Computed properties of Pb5S4Se (R3m)

This crystal was built from Hg5S4Se (R3m; itself made from HgS by substitution) by replacing Hg by Pb.

The geometry is from r2SCAN (our DFT code, 500 eV cutoff) under symmetry constraints. Values from the hybrid HSE06 (our DFT code) follow a separate relaxation.

Computing times, on virtual CPUs of a shared AMD EPYC server
Method | k-points | One run
r2SCAN (our DFT code) | 7×7×7 | 2.5 min on 1 CPU
r2SCAN (VASP) | 7×7×7 | not given
TPSS (VASP) | 7×7×7 | not given
mTASK (VASP) | 7×7×7 | not given
revPBE0 (our DFT code) | 4×4×4 | 2.2 min on 4 CPUs
HSE06 (our DFT code) | 4×4×4 | 2 min on 2 CPUs
One run is the wall time to compute the 10-atom cell from scratch, at fixed geometry with those k-points, plus any analysis of its bands, orbitals and charges, which differs between methods. Semilocal runs correct the energies, forces and stresses of revPBE0 (our DFT code) and HSE06 (our DFT code) for a coarse k-mesh, and a single run's time leaves them out.

The cell's proportions changed by 58% as it relaxed. A machine-learned potential finds that this structure, once disturbed, distorts and gains at least 35 meV per atom. Spin-orbit coupling is left out of the properties listed below, though the crystal holds Pb. The formation energy's elemental references include the S8 molecule. The HSE06 k-mesh is coarse, which can put its gap about 0.1 eV off.

Property | Method and value
Band gap (eV) | r2SCAN gives 1.61, HSE06 gives 1.97
Formation energy (eV/atom) | r2SCAN gives −0.565, HSE06 gives −0.454
Volume per atom (Å³) | r2SCAN gives 29.56, HSE06 gives 30.09
Harmonic-mean electron mass (m_e) | r2SCAN gives 0.644, HSE06 gives 0.646

In r2SCAN the gap is indirect; the valence edge is mainly Se p and S p; the conduction edge is mainly Pb p. revPBE0 typically makes a semiconductor's gap 0.6 eV too wide. The hybrid revPBE0 in our DFT code disagrees on the band gap, giving 2.90 eV. Local-orbital LDA in the program CP2K disagrees on the band gap, giving 0.88 eV.

The polar vibrations of monochalcogenides of Ge, Sn or Pb are sensitive to the pseudopotential, the basis and, with a narrow gap or none, the k-mesh. Under one functional, two programs can differ on them by tens of cm⁻¹, and even on whether the cell is stable, so a difference between methods needn't come from the functional. At 0 K, r2SCAN finds no imaginary vibration at the zone centre, though PBEsol in our DFT code finds almost no stiffness against one strain.

{"space_group": "R3m (No. 160, hexagonal axes)", "abc_angstrom": [5.068, 5.068, 39.86], "angles": [90, 90, 120], "sites": [["S", "3a", 0, 0, 0.9412], ["S", "3a", 0, 0, 0.5424], ["S", "3a", 0, 0, 0.7402], ["S", "3a", 0, 0, 0.3402], ["Se", "3a", 0, 0, 0.1397], ["Pb", "3a", 0, 0, 0.009], ["Pb", "3a", 0, 0, 0.6101], ["Pb", "3a", 0, 0, 0.2109], ["Pb", "3a", 0, 0, 0.8083], ["Pb", "3a", 0, 0, 0.4081]]}